Relaxed structures from a DFT study of Ni on Ga's site in GaN (P63mc)

They can include metastable forms and reference structures, such as a clean host or a free molecule. Learned potentials proposed many of the starting structures, and made any amorphous part.

A periodic cell (Ga35N36Ni, charge -1, atomic moments summing to 1.8 μB), relaxed in r2SCAN:
72
Lattice="9.5516 0 0 4.7758 8.2719 0 0 0 10.3689" pbc="T T T"
Ga 7.969 4.599 -0.001
N 3.187 1.834 1.955
N 6.369 1.837 1.955
N 9.553 1.838 1.973
N 4.773 4.592 1.953
N 7.957 4.597 1.958
N 11.144 4.597 1.956
N 6.37 7.346 1.958
N 9.553 7.351 1.95
N 12.737 7.352 1.955
Ga 1.576 0.924 2.578
Ga 4.779 0.918 2.582
Ga 7.979 0.929 2.577
Ga 3.179 3.671 2.586
Ga 6.37 3.673 2.586
Ga 9.549 3.657 2.577
Ga 4.775 6.434 2.585
Ga 7.961 6.432 2.586
Ga 11.147 6.433 2.583
N 1.599 0.918 4.548
N 4.781 0.919 4.54
N 7.964 0.92 4.548
N 3.188 3.677 4.543
N 6.369 3.678 4.542
N 9.556 3.68 4.546
N 4.779 6.432 4.542
N 7.966 6.435 4.542
N 11.148 6.436 4.542
Ga 3.187 1.837 5.183
Ga 6.375 1.838 5.183
Ga 9.557 1.841 5.189
Ga 4.778 4.596 5.184
Ga 7.965 4.596 5.182
Ga 11.144 4.596 5.184
Ga 6.372 7.353 5.181
Ga 9.556 7.354 5.184
Ga 12.74 7.357 5.184
N 3.189 1.836 7.132
N 6.37 1.837 7.133
N 9.558 1.839 7.14
N 4.774 4.591 7.136
N 7.954 4.595 7.13
N 11.146 4.596 7.134
N 6.367 7.342 7.127
N 9.553 7.35 7.136
N 12.738 7.352 7.133
Ga 1.597 0.908 7.795
Ga 4.781 0.918 7.783
Ga 7.967 0.921 7.805
Ga 3.18 3.671 7.78
Ga 6.369 3.673 7.78
Ga 9.548 3.679 7.803
Ga 4.776 6.432 7.779
Ga 7.959 6.43 7.785
Ga 11.148 6.433 7.784
N 1.665 0.862 9.714
N 4.798 0.926 9.73
N 7.961 0.921 9.732
N 3.186 3.676 9.731
N 6.368 3.683 9.73
N 9.54 3.751 9.725
N 4.783 6.431 9.73
N 7.969 6.436 9.73
N 11.16 6.445 9.731
Ni 9.62 1.863 10.339
Ga 3.188 1.827 10.365
Ga 6.406 1.839 10.365
Ga 4.777 4.596 10.366
Ga 11.135 4.6 10.366
Ga 6.378 7.355 10.368
Ga 9.559 7.356 10.36
Ga 12.754 7.384 10.364

A periodic cell (Ga35N36Ni, charge +1, atomic moments summing to 1.8 μB), relaxed in r2SCAN:
72
Lattice="9.5516 0 0 4.7758 8.2719 0 0 0 10.3689" pbc="T T T"
Ga 3.193 1.857 0.016
Ga 6.38 1.87 0.013
Ga 4.781 4.597 0.007
Ga 7.956 4.604 0.009
Ga 11.163 4.592 0.014
Ga 6.374 7.341 0.011
Ga 12.768 7.344 0.013
Ga 9.56 7.355 0.009
N 9.571 1.845 1.905
N 3.193 1.838 1.953
N 6.376 1.842 1.951
N 4.777 4.592 1.956
N 7.96 4.599 1.951
N 11.152 4.599 1.952
N 6.374 7.346 1.953
N 9.558 7.352 1.955
N 12.745 7.354 1.952
Ga 1.604 0.909 2.582
Ga 4.784 0.915 2.598
Ga 7.96 0.916 2.585
Ga 3.187 3.675 2.604
Ga 6.371 3.681 2.601
Ga 9.552 3.686 2.58
Ga 4.783 6.429 2.601
Ga 7.966 6.434 2.601
Ga 11.146 6.436 2.598
N 1.598 0.919 4.532
N 4.783 0.922 4.548
N 7.97 0.923 4.534
N 6.373 3.68 4.549
N 9.557 3.679 4.532
N 4.783 6.434 4.549
N 7.967 6.437 4.55
N 11.152 6.437 4.548
N 3.188 3.678 4.553
Ga 3.188 1.838 5.182
Ga 6.375 1.843 5.181
Ga 9.563 1.843 5.166
Ga 4.78 4.597 5.187
Ga 7.966 4.598 5.182
Ga 11.147 4.597 5.183
Ga 6.374 7.354 5.182
Ga 9.558 7.356 5.185
Ga 12.744 7.354 5.181
N 3.179 1.831 7.144
N 6.37 1.836 7.141
N 9.552 1.835 7.118
N 4.773 4.59 7.139
N 7.961 4.592 7.139
N 11.139 4.591 7.144
N 6.367 7.35 7.14
N 9.553 7.35 7.138
N 12.738 7.352 7.14
Ga 1.58 0.916 7.764
Ga 4.777 0.914 7.767
Ga 7.968 0.921 7.75
Ga 3.182 3.672 7.772
Ga 6.367 3.677 7.771
Ga 9.546 3.663 7.765
Ga 4.778 6.427 7.771
Ga 7.963 6.432 7.77
Ga 11.142 6.432 7.768
N 1.563 0.925 9.741
N 4.789 0.922 9.728
N 8.007 0.944 9.725
N 9.545 3.646 9.738
N 3.188 3.677 9.726
N 6.372 3.686 9.726
N 4.788 6.431 9.726
N 7.972 6.439 9.726
N 11.154 6.441 9.728
Ni 9.559 1.84 10.359

A periodic cell (Ga35N36Ni, charge +1, atomic moments summing to 3.5 μB), relaxed in r2SCAN:
72
Lattice="9.5516 0 0 4.7758 8.2719 0 0 0 10.3689" pbc="T T T"
Ga 3.189 1.85 0.003
Ga 6.378 1.847 0.002
Ga 4.786 4.599 0.003
Ga 7.965 4.59 0.003
Ga 11.155 4.59 0.001
Ga 6.372 7.352 0.003
Ga 9.561 7.353 0.001
Ga 12.748 7.354 0.003
N 9.553 1.836 1.919
N 3.189 1.838 1.953
N 6.367 1.839 1.953
N 4.778 4.594 1.956
N 7.96 4.596 1.954
N 11.148 4.591 1.953
N 6.372 7.349 1.953
N 9.556 7.35 1.954
N 12.738 7.346 1.953
Ga 1.594 0.915 2.575
Ga 4.772 0.913 2.592
Ga 7.953 0.913 2.577
Ga 3.186 3.673 2.594
Ga 6.367 3.676 2.596
Ga 9.55 3.676 2.577
Ga 4.779 6.431 2.594
Ga 7.96 6.432 2.593
Ga 11.143 6.429 2.593
N 1.6 0.922 4.531
N 4.785 0.921 4.544
N 7.968 0.922 4.53
N 3.194 3.68 4.546
N 6.376 3.681 4.548
N 9.559 3.68 4.532
N 4.786 6.437 4.546
N 7.969 6.437 4.544
N 11.152 6.436 4.544
Ga 3.192 1.843 5.183
Ga 6.38 1.843 5.186
Ga 9.562 1.844 5.175
Ga 4.785 4.601 5.19
Ga 7.972 4.598 5.188
Ga 11.153 4.598 5.185
Ga 6.378 7.359 5.186
Ga 9.564 7.356 5.189
Ga 12.748 7.358 5.185
N 3.188 1.837 7.135
N 6.373 1.837 7.138
N 9.555 1.837 7.119
N 4.78 4.595 7.138
N 7.966 4.593 7.14
N 11.146 4.593 7.135
N 6.372 7.355 7.138
N 9.556 7.351 7.137
N 12.738 7.354 7.137
Ga 1.585 0.922 7.775
Ga 4.776 0.916 7.778
Ga 7.969 0.921 7.776
Ga 3.184 3.675 7.78
Ga 6.369 3.675 7.782
Ga 9.556 3.665 7.779
Ga 4.776 6.432 7.779
Ga 7.961 6.432 7.781
Ga 11.146 6.43 7.779
N 1.587 0.934 9.73
N 4.781 0.922 9.73
N 7.973 0.924 9.738
N 3.196 3.682 9.729
N 6.373 3.68 9.732
N 9.564 3.667 9.732
N 4.785 6.438 9.73
N 7.968 6.436 9.731
N 11.152 6.434 9.732
Ni 9.558 1.839 10.357

A periodic cell (Ga35N36Ni, charge +3), relaxed in r2SCAN:
72
Lattice="9.5516 0 0 4.7758 8.2719 0 0 0 10.3689" pbc="T T T"
Ga 3.215 1.888 0.021
Ga 6.34 1.885 0.017
Ga 4.784 4.606 0.002
Ga 7.925 4.604 0.005
Ga 11.194 4.596 0.009
Ga 6.356 7.32 0.018
Ga 12.754 7.315 0.017
Ga 9.551 7.354 0.007
N 9.56 1.809 1.819
N 3.192 1.84 1.947
N 6.361 1.84 1.944
N 4.777 4.594 1.946
N 7.956 4.588 1.935
N 11.151 4.588 1.937
N 6.37 7.338 1.946
N 9.552 7.348 1.949
N 12.736 7.337 1.945
Ga 1.638 0.884 2.578
Ga 4.778 0.904 2.602
Ga 7.914 0.884 2.575
Ga 3.193 3.676 2.603
Ga 6.362 3.676 2.599
Ga 9.552 3.71 2.567
Ga 4.777 6.422 2.603
Ga 7.969 6.428 2.596
Ga 11.132 6.427 2.598
N 1.59 0.921 4.514
N 4.776 0.919 4.546
N 7.965 0.921 4.512
N 3.187 3.678 4.546
N 6.37 3.678 4.545
N 9.553 3.668 4.508
N 4.78 6.437 4.548
N 7.961 6.434 4.544
N 11.146 6.434 4.544
Ga 9.553 1.835 5.146
Ga 3.187 1.842 5.171
Ga 6.368 1.843 5.169
Ga 4.778 4.597 5.176
Ga 7.959 4.596 5.166
Ga 11.148 4.593 5.166
Ga 12.738 7.348 5.171
Ga 6.369 7.35 5.173
Ga 9.552 7.353 5.179
N 3.173 1.838 7.141
N 6.367 1.838 7.138
N 9.545 1.837 7.099
N 4.774 4.597 7.126
N 7.961 4.593 7.136
N 11.137 4.592 7.135
N 6.363 7.364 7.146
N 9.548 7.352 7.13
N 12.734 7.358 7.139
Ga 1.574 0.934 7.726
Ga 4.773 0.913 7.75
Ga 7.965 0.926 7.719
Ga 9.55 3.662 7.712
Ga 3.189 3.681 7.755
Ga 6.359 3.68 7.755
Ga 4.773 6.429 7.757
Ga 7.963 6.438 7.755
Ga 11.134 6.436 7.75
N 4.773 0.918 9.716
N 9.565 3.581 9.727
N 3.197 3.686 9.71
N 6.367 3.683 9.71
N 4.778 6.442 9.714
N 7.964 6.441 9.714
N 11.141 6.436 9.714
N 1.515 0.996 9.771
N 8.021 0.969 9.754
Ni 9.536 1.84 10.352

A periodic cell (Ga35N36Ni, charge +3, atomic moments summing to 1.8 μB), relaxed in r2SCAN:
72
Lattice="9.5516 0 0 4.7758 8.2719 0 0 0 10.3689" pbc="T T T"
Ga 3.2 1.863 0.015
Ga 6.374 1.872 0.018
Ga 4.785 4.593 0.006
Ga 7.943 4.606 0.017
Ga 11.182 4.598 0.021
Ga 6.368 7.328 0.007
Ga 12.767 7.326 0.015
Ga 9.559 7.355 0.009
N 9.548 1.867 1.866
N 6.367 7.353 1.948
N 3.187 1.841 1.951
N 6.365 1.844 1.952
N 4.776 4.595 1.955
N 7.952 4.606 1.954
N 11.151 4.602 1.954
N 9.554 7.353 1.955
N 12.741 7.353 1.951
Ga 1.611 0.909 2.567
Ga 4.776 0.914 2.596
Ga 7.936 0.91 2.576
Ga 3.186 3.677 2.602
Ga 6.364 3.679 2.602
Ga 9.547 3.711 2.579
Ga 4.777 6.427 2.597
Ga 7.961 6.439 2.598
Ga 11.141 6.437 2.599
N 1.591 0.926 4.519
N 4.782 0.925 4.546
N 7.973 0.927 4.525
N 9.558 3.677 4.527
N 4.782 6.435 4.545
N 7.965 6.437 4.548
N 3.189 3.679 4.551
N 6.376 3.68 4.552
N 11.152 6.436 4.55
Ga 3.194 1.844 5.183
Ga 6.381 1.844 5.186
Ga 9.563 1.847 5.169
Ga 4.787 4.601 5.191
Ga 7.974 4.601 5.189
Ga 11.154 4.601 5.187
Ga 6.377 7.359 5.181
Ga 9.565 7.362 5.19
Ga 12.749 7.36 5.183
N 3.181 1.829 7.142
N 6.38 1.83 7.146
N 9.557 1.832 7.117
N 4.779 4.589 7.134
N 7.971 4.587 7.148
N 11.138 4.587 7.148
N 9.555 7.349 7.134
N 6.371 7.35 7.135
N 12.74 7.352 7.139
Ga 7.977 0.914 7.75
Ga 1.584 0.911 7.754
Ga 4.777 0.909 7.768
Ga 9.553 3.65 7.766
Ga 3.185 3.67 7.773
Ga 6.365 3.672 7.776
Ga 4.776 6.42 7.773
Ga 7.964 6.428 7.774
Ga 11.14 6.428 7.77
N 1.536 0.937 9.743
N 4.788 0.921 9.725
N 3.19 3.676 9.723
N 6.376 3.681 9.724
N 4.787 6.427 9.723
N 7.972 6.438 9.724
N 11.152 6.439 9.726
N 8.035 0.949 9.751
N 9.551 3.618 9.774
Ni 9.562 1.841 10.362

A periodic cell (Ga35N36Ni, charge -3), relaxed in r2SCAN:
72
Lattice="9.5516 0 0 4.7758 8.2719 0 0 0 10.3689" pbc="T T T"
Ga 3.091 1.841 0.006
Ga 6.308 7.424 0.009
Ni 9.967 1.588 0.323
N 3.217 1.836 1.979
N 6.344 1.831 1.957
N 4.768 4.59 1.953
N 7.944 4.6 1.956
N 11.141 4.596 1.968
N 6.374 7.306 1.984
N 9.55 7.342 1.957
N 12.723 7.338 1.968
N 9.448 1.883 2.169
Ga 1.524 0.946 2.442
Ga 4.773 0.91 2.59
Ga 7.932 0.916 2.592
Ga 3.174 3.664 2.582
Ga 6.367 3.665 2.579
Ga 9.531 3.682 2.59
Ga 4.769 6.431 2.582
Ga 7.957 6.421 2.588
Ga 11.141 6.422 2.588
N 1.602 0.91 4.505
N 3.182 3.682 4.54
N 6.367 3.671 4.544
N 4.765 6.423 4.54
N 7.971 6.425 4.548
N 4.783 0.902 4.55
N 7.925 0.897 4.568
N 9.549 3.706 4.566
N 11.138 6.431 4.554
Ga 3.179 1.828 5.148
Ga 9.548 1.835 5.124
Ga 6.369 7.355 5.145
Ga 6.361 1.831 5.208
Ga 4.776 4.59 5.189
Ga 7.96 4.594 5.207
Ga 11.139 4.595 5.202
Ga 9.551 7.346 5.209
Ga 12.729 7.348 5.202
N 3.199 1.842 7.088
N 6.356 1.831 7.147
N 9.536 1.833 7.072
N 4.775 4.583 7.136
N 7.949 4.588 7.147
N 11.143 4.591 7.142
N 6.36 7.315 7.084
N 12.728 7.335 7.141
N 9.546 7.344 7.162
Ga 1.579 0.91 7.703
Ga 4.762 0.921 7.82
Ga 7.979 0.921 7.832
Ga 9.548 3.637 7.834
Ga 3.175 3.661 7.778
Ga 6.368 3.664 7.798
Ga 4.773 6.428 7.778
Ga 7.94 6.426 7.819
Ga 11.143 6.421 7.829
N 1.745 0.821 9.538
N 7.938 0.901 9.715
N 3.194 3.685 9.721
N 6.368 3.669 9.741
N 9.551 3.698 9.716
N 4.765 6.41 9.72
N 4.767 0.937 9.762
N 7.931 6.428 9.758
N 11.155 6.422 9.769
Ga 6.419 1.81 10.358
Ga 11.1 4.535 10.366
Ga 4.778 4.588 10.362
Ga 8.005 4.558 10.357
Ga 9.54 7.351 10.355
Ga 12.762 7.413 10.366

A periodic cell (Ga35N36Ni, charge -2, atomic moments summing to 1 μB), relaxed in r2SCAN:
72
Lattice="9.5516 0 0 4.7758 8.2719 0 0 0 10.3689" pbc="T T T"
Ni 9.54 1.843 0.103
N 3.186 1.833 1.948
N 11.143 4.593 1.946
N 9.554 7.351 1.949
N 6.371 1.834 1.95
N 4.779 4.592 1.953
N 7.964 4.594 1.951
N 6.372 7.348 1.953
N 12.737 7.35 1.95
N 9.556 1.824 2.091
Ga 1.584 0.918 2.591
Ga 4.779 0.92 2.576
Ga 7.974 0.921 2.59
Ga 3.179 3.671 2.578
Ga 6.377 3.671 2.581
Ga 9.552 3.655 2.586
Ga 4.778 6.437 2.581
Ga 7.96 6.429 2.575
Ga 11.149 6.429 2.574
N 4.783 0.92 4.536
N 3.191 3.678 4.537
N 6.373 3.678 4.539
N 4.781 6.433 4.538
N 7.966 6.435 4.534
N 11.149 6.435 4.534
N 1.616 0.911 4.559
N 7.953 0.913 4.559
N 9.559 3.692 4.555
Ga 3.192 1.839 5.188
Ga 6.373 1.838 5.187
Ga 9.561 1.839 5.162
Ga 4.781 4.597 5.183
Ga 7.968 4.598 5.185
Ga 11.148 4.599 5.186
Ga 6.376 7.353 5.188
Ga 9.558 7.353 5.18
Ga 12.739 7.354 5.187
N 3.195 1.843 7.13
N 6.366 1.842 7.13
N 9.557 1.839 7.109
N 4.78 4.595 7.135
N 7.954 4.599 7.126
N 11.158 4.599 7.128
N 6.369 7.346 7.129
N 12.74 7.347 7.13
N 9.555 7.352 7.132
Ga 1.587 0.924 7.802
Ga 4.779 0.921 7.788
Ga 7.976 0.927 7.794
Ga 3.186 3.675 7.782
Ga 6.374 3.675 7.781
Ga 9.555 3.669 7.792
Ga 4.78 6.437 7.782
Ga 7.959 6.433 7.793
Ga 11.15 6.432 7.789
N 1.632 0.903 9.704
N 4.789 0.926 9.733
N 7.94 0.908 9.7
N 3.195 3.681 9.731
N 6.371 3.682 9.73
N 9.558 3.726 9.689
N 4.784 6.432 9.73
N 7.964 6.436 9.734
N 11.157 6.441 9.733
Ga 11.124 4.584 10.347
Ga 3.165 1.825 10.35
Ga 6.409 1.832 10.354
Ga 4.784 4.599 10.365
Ga 7.997 4.578 10.352
Ga 6.369 7.395 10.356
Ga 9.557 7.354 10.355
Ga 12.755 7.393 10.355

A periodic cell (Ga35N36Ni, atomic moments summing to 2.7 μB), relaxed in r2SCAN:
72
Lattice="9.5516 0 0 4.7758 8.2719 0 0 0 10.3689" pbc="T T T"
Ga 3.187 1.848 0.005
Ga 6.376 1.849 0.005
Ga 4.783 4.599 0.003
Ga 7.966 4.594 0.002
Ga 11.154 4.591 0.004
Ga 6.371 7.356 0.003
Ga 9.558 7.355 0.002
Ga 12.749 7.353 0.005
N 9.554 1.836 1.935
N 3.19 1.838 1.954
N 6.369 1.839 1.954
N 4.78 4.594 1.955
N 7.962 4.596 1.953
N 11.15 4.595 1.953
N 6.372 7.349 1.953
N 12.739 7.349 1.954
N 9.556 7.351 1.954
Ga 1.594 0.919 2.578
Ga 4.779 0.917 2.592
Ga 7.963 0.918 2.58
Ga 3.188 3.675 2.594
Ga 6.372 3.676 2.594
Ga 9.555 3.673 2.578
Ga 4.78 6.433 2.594
Ga 7.964 6.433 2.592
Ga 11.147 6.432 2.592
N 1.598 0.922 4.537
N 4.783 0.921 4.546
N 7.967 0.922 4.538
N 3.192 3.679 4.547
N 6.375 3.679 4.547
N 9.559 3.678 4.537
N 4.783 6.436 4.547
N 7.967 6.436 4.546
N 11.151 6.436 4.546
Ga 3.189 1.84 5.182
Ga 6.376 1.84 5.183
Ga 9.559 1.841 5.177
Ga 4.783 4.598 5.186
Ga 7.968 4.597 5.183
Ga 11.149 4.596 5.182
Ga 6.375 7.357 5.183
Ga 9.559 7.355 5.185
Ga 12.742 7.357 5.183
N 3.186 1.837 7.137
N 6.372 1.837 7.138
N 9.555 1.836 7.127
N 4.78 4.594 7.138
N 7.965 4.593 7.138
N 11.147 4.593 7.137
N 6.371 7.353 7.138
N 9.556 7.351 7.137
N 12.739 7.352 7.137
Ga 1.59 0.922 7.778
Ga 4.779 0.917 7.774
Ga 7.968 0.92 7.775
Ga 3.188 3.675 7.775
Ga 6.372 3.675 7.776
Ga 9.556 3.667 7.778
Ga 4.78 6.433 7.776
Ga 7.964 6.433 7.776
Ga 11.147 6.432 7.774
N 1.596 0.927 9.733
N 4.782 0.922 9.729
N 7.965 0.921 9.731
N 3.194 3.681 9.728
N 6.374 3.681 9.729
N 9.562 3.673 9.731
N 4.784 6.435 9.729
N 7.968 6.437 9.729
N 11.15 6.436 9.729
Ni 9.552 1.837 10.358

A periodic cell (Ga35N36Ni, charge +2, atomic moments summing to 0.9 μB), relaxed in r2SCAN:
72
Lattice="9.5516 0 0 4.7758 8.2719 0 0 0 10.3689" pbc="T T T"
Ga 3.199 1.86 0.012
Ga 6.377 1.869 0.015
Ga 4.786 4.592 0.006
Ga 7.947 4.603 0.014
Ga 11.181 4.595 0.018
Ga 6.37 7.33 0.005
Ga 12.768 7.326 0.013
Ga 9.56 7.352 0.008
N 3.191 1.84 1.948
N 6.369 1.843 1.949
N 9.554 1.864 1.864
N 6.371 7.35 1.945
N 12.744 7.352 1.949
N 4.779 4.592 1.953
N 7.955 4.604 1.95
N 11.155 4.601 1.951
N 9.558 7.352 1.953
Ga 1.615 0.905 2.568
Ga 4.781 0.911 2.598
Ga 7.942 0.909 2.575
Ga 3.19 3.677 2.604
Ga 6.37 3.68 2.603
Ga 9.55 3.709 2.578
Ga 4.782 6.427 2.598
Ga 7.967 6.438 2.599
Ga 11.145 6.437 2.601
N 1.592 0.923 4.517
N 4.784 0.922 4.546
N 7.973 0.924 4.522
N 9.558 3.677 4.524
N 4.784 6.434 4.545
N 7.968 6.436 4.547
N 11.153 6.436 4.55
N 3.19 3.678 4.551
N 6.376 3.678 4.552
Ga 3.191 1.841 5.175
Ga 6.377 1.842 5.178
Ga 9.561 1.843 5.161
Ga 4.783 4.596 5.184
Ga 7.967 4.597 5.179
Ga 11.15 4.595 5.179
Ga 6.373 7.35 5.173
Ga 9.559 7.355 5.184
Ga 12.746 7.352 5.175
N 3.181 1.828 7.14
N 6.378 1.829 7.144
N 9.558 1.83 7.114
N 4.778 4.587 7.135
N 7.97 4.586 7.146
N 11.139 4.585 7.147
N 6.371 7.348 7.134
N 9.556 7.348 7.135
N 12.741 7.349 7.138
Ga 1.588 0.911 7.749
Ga 7.977 0.913 7.744
Ga 4.781 0.909 7.762
Ga 3.189 3.671 7.766
Ga 6.37 3.673 7.768
Ga 9.555 3.652 7.758
Ga 4.782 6.423 7.765
Ga 7.969 6.431 7.765
Ga 11.143 6.431 7.762
N 1.544 0.937 9.741
N 4.79 0.919 9.724
N 8.027 0.944 9.745
N 3.192 3.674 9.721
N 6.377 3.679 9.722
N 4.789 6.426 9.721
N 7.973 6.435 9.722
N 11.154 6.436 9.724
N 9.555 3.618 9.767
Ni 9.56 1.838 10.359

A periodic cell (Ga69N70Ni, charge -1, atomic moments summing to 1.9 μB), relaxed in r2SCAN:
140
Lattice="9.5516 5.5146 -5.1844 3.1839 11.0292 5.1844 11.1435 -2.7573 5.1844" pbc="T T T"
N 7.96 4.599 -3.224
N 11.144 4.602 -3.233
N 9.528 7.37 -3.116
Ga 6.373 3.68 -2.59
Ga 9.553 3.686 -2.593
Ga 7.959 6.442 -2.577
Ga 11.123 6.448 -2.59
N 1.649 0.89 -0.692
N 6.371 3.675 -0.634
N 9.555 3.677 -0.637
N 12.735 3.679 -0.643
N 15.918 3.682 -0.635
N 7.95 6.428 -0.612
N 11.152 6.432 -0.624
N 14.328 6.436 -0.635
N 9.553 9.208 -0.612
N 12.734 9.191 -0.634
N 11.147 11.951 -0.634
Ga 3.172 1.83 -0.012
Ga 6.374 1.838 0.006
Ga 9.559 1.839 0.003
Ga 12.74 1.842 -0.002
Ga 4.775 4.594 0.003
Ga 7.96 4.594 0.007
Ga 11.146 4.597 0.003
Ga 14.328 4.595 0.001
Ga 17.541 4.59 0.001
Ga 6.365 7.354 0.007
Ga 9.551 7.357 -0.01
Ga 12.736 7.353 0.006
Ga 15.925 7.352 0.002
Ga 7.959 10.116 0.007
Ga 11.144 10.115 0.01
Ga 14.326 10.11 0.002
Ga 12.739 12.873 0.002
N 12.74 1.839 1.946
N 4.778 -0.915 1.955
N 3.18 1.84 1.952
N 6.369 1.84 1.96
N 9.556 1.835 1.951
N 15.924 1.842 1.955
N 1.59 4.599 1.96
N 4.776 4.596 1.958
N 7.963 4.592 1.962
N 11.146 4.594 1.958
N 14.325 4.598 1.954
N 17.506 4.598 1.961
N 6.368 7.355 1.961
N 9.555 7.356 1.952
N 12.738 7.356 1.959
N 15.92 7.356 1.956
N 19.101 7.361 1.958
N 7.959 10.116 1.961
N 11.149 10.116 1.963
N 14.328 10.113 1.954
N 17.511 10.117 1.953
N 9.556 12.869 1.956
N 12.739 12.871 1.956
N 15.921 12.871 1.953
Ga 4.769 0.924 2.594
Ga 7.966 0.919 2.599
Ga 11.151 0.906 2.617
Ga 14.329 0.921 2.592
Ga 3.178 3.676 2.592
Ga 6.369 3.677 2.597
Ga 9.557 3.668 2.599
Ga 12.737 3.671 2.597
Ga 15.92 3.681 2.594
Ga 4.777 6.435 2.596
Ga 7.964 6.435 2.59
Ga 11.144 6.434 2.592
Ga 14.329 6.434 2.594
Ga 17.517 6.434 2.59
Ga 20.689 6.434 2.608
Ga 6.365 9.197 2.596
Ga 9.553 9.194 2.592
Ga 12.738 9.194 2.597
Ga 15.921 9.194 2.591
Ga 19.105 9.194 2.589
Ga 7.959 11.956 2.598
Ga 11.147 11.954 2.598
Ga 14.329 11.952 2.593
Ga 17.516 11.956 2.591
Ga 15.917 14.714 2.587
N 9.538 -1.847 4.537
N 7.958 0.921 4.549
N 11.148 0.934 4.533
N 14.334 0.921 4.546
N 4.779 6.432 4.55
N 7.965 6.432 4.546
N 11.147 6.434 4.546
N 14.329 6.433 4.544
N 17.516 6.434 4.546
N 3.187 9.188 4.547
N 6.376 9.182 4.549
N 9.558 9.191 4.546
N 12.739 9.191 4.546
N 15.926 9.192 4.541
N 19.106 9.192 4.542
N 11.152 11.95 4.549
N 20.698 11.945 4.55
N 7.976 11.951 4.55
N 14.333 11.95 4.542
N 17.516 11.953 4.54
N 6.368 3.679 4.55
N 9.553 3.675 4.551
N 12.741 3.676 4.55
N 15.919 3.678 4.55
Ni 11.186 -0.941 5.25
Ga 9.574 1.814 5.182
Ga 12.72 1.82 5.183
Ga 7.966 4.593 5.184
Ga 11.147 4.592 5.186
Ga 14.326 4.596 5.189
Ga 6.373 7.353 5.184
Ga 9.557 7.355 5.187
Ga 12.739 7.354 5.189
Ga 15.921 7.352 5.179
Ga 4.778 10.13 5.172
Ga 7.963 10.113 5.184
Ga 11.149 10.112 5.19
Ga 14.332 10.112 5.185
Ga 17.518 10.116 5.177
Ga 20.695 10.113 5.187
Ga 19.109 12.873 5.185
Ga 22.296 12.893 5.184
N 11.146 4.599 7.14
N 14.329 4.596 7.142
N 15.92 7.347 7.123
N 9.557 7.358 7.139
N 12.739 7.355 7.135
N 11.149 10.113 7.137
N 14.334 10.109 7.122
N 17.522 10.119 7.122
Ga 12.736 3.675 7.78
Ga 11.152 6.44 7.783
Ga 14.329 6.439 7.779
Ga 9.559 9.199 7.783
Ga 12.752 9.199 7.804
Ga 15.927 9.192 7.773
